Crystal record: FePt6Hg (P4/mmm)

This crystal was built from FeNi6Zn (P4/mmm) by replacing Ni by Pt, then replacing Zn by Hg.

PBEsol: plane-wave DFT (VASP), gave the structure
SevenNet-l3i5: machine-learned potential, relaxed for itself

Computing times, on virtual CPUs of a shared Intel Xeon server
Method | k-points | One run
PBEsol (VASP) | 10×10×5 | not given
rMS-RPBEl (VASP) | 10×10×5 | not given
rSCAN (VASP) | 10×10×5 | not given
SevenNet-l3i5 | n/a | under 1 s on 1 CPU
PBEsol+DMFT (w2dynamics) | 10×10×6 | 7.8 min on 8 CPUs
One run is the wall time to compute the 8-atom cell from scratch, at fixed geometry with those k-points, plus any analysis of its bands, orbitals and charges, which differs between methods. DMFT's k-points and times are for primitive cells, which can have fewer atoms, and one run covers its bands and all the iterations of its loop.

The anisotropy is the energy with the spins across an axis, as a mean over such directions, less that with them along it. Here that axis is the crystal's main axis of symmetry. It is the spin-orbit part alone, with no dipolar or shape energy, for a perfectly ordered crystal at 0 K, from the magnetic force theorem on a finer k-mesh than the one listed (in the first method, 16×16×8). In tests on 17 metals, PBEsol gave the measured sign for 16, but came within a factor of two for only 10. Bulk FePt6Hg was computed with parallel spins. At its relaxed geometry under PBEsol, the lower of two antiparallel starts ends about 40 meV per magnetic atom higher, and no other order was tried.

The crystal is tetragonal (P4/mmm). Its primitive cell in extended XYZ format, in Å:
8
Lattice="3.9299 0 0 0 3.9299 0 0 0 7.8689" pbc="T T T"
Fe 0 0 0
Pt 1.965 1.965 0
Pt 1.965 1.965 3.934
Pt 0 1.965 1.845
Pt 0 1.965 6.024
Pt 1.965 0 1.845
Pt 1.965 0 6.024
Hg 0 0 3.934

At 0 K, SevenNet-l3i5 finds no imaginary vibration in a supercell of 32 atoms.

Method | Formation energy (eV/atom) | Spin moment per atom (μB) | Volume per atom (Å³) | Magnetocrystalline anisotropy (positive for an easy axis), in meV/atom
PBEsol | −0.095 | 0.52 | 15.19 | −0.003
SevenNet-l3i5 | −0.063 | n/a | 15.74 | n/a

It has no band gap in PBEsol, and the states at the Fermi level are mainly Pt d. In GPAW, PBEsol gives a magnetocrystalline anisotropy (positive for an easy axis) of 0.020 meV/atom. With levels on about a quarter more k-points along each axis than its usual fine mesh, PBEsol gives a magnetocrystalline anisotropy (positive for an easy axis) of 0.016 meV/atom. Dynamical mean-field theory (PBEsol+DMFT in w2dynamics; U = 6.6 eV and J = 0.82 eV on Fe d) describes the paramagnet at 600 K. Such results depend on U and J. The paramagnet is a bad metal, in which d electrons of Fe scatter too strongly to form quasiparticles, so it has no mass enhancement. It has unscreened d moments of up to 2.8 μB.